Relaxed structures: ZrTiBr2

Sheets with different numbers of (0001) layers were taken from layered ZrTiBr2, stacked as in the bulk. Each sheet stands free in vacuum, and its atoms and in-plane lattice relaxed.

A sheet of ZrTiBr2 (P3m1), 1 layer, relaxed in PBE+D3(BJ) (VASP):
4
Lattice="3.3408 0 0 -1.6704 2.8933 0 0 0 19.0526" pbc="T T F"
Br 0 0 6.493
Zr 0 1.929 8.457
Ti 0 0 10.78
Br 0 1.929 12.559

A sheet of ZrTiBr2 (P3m1), 2 layers, relaxed in PBE+D3(BJ) (VASP):
8
Lattice="3.3387 0 0 -1.6693 2.8914 0 0 0 28.3568" pbc="T T F"
Br 0 0 6.486
Zr 0 1.928 8.45
Ti 0 0 10.772
Br 0 1.928 12.546
Br 0 0 15.811
Zr 0 1.928 17.769
Ti 0 0 20.092
Br 0 1.928 21.871

A sheet of ZrTiBr2 (P3m1), 3 layers, relaxed in PBE+D3(BJ) (VASP):
12
Lattice="3.3379 0 0 -1.6689 2.8907 0 0 0 37.6611" pbc="T T F"
Br 0 0 6.481
Zr 0 1.927 8.445
Ti 0 0 10.768
Br 0 1.927 12.542
Br 0 0 15.804
Zr 0 1.927 17.762
Ti 0 0 20.084
Br 0 1.927 21.858
Br 0 0 25.119
Zr 0 1.927 27.078
Ti 0 0 29.4
Br 0 1.927 31.18
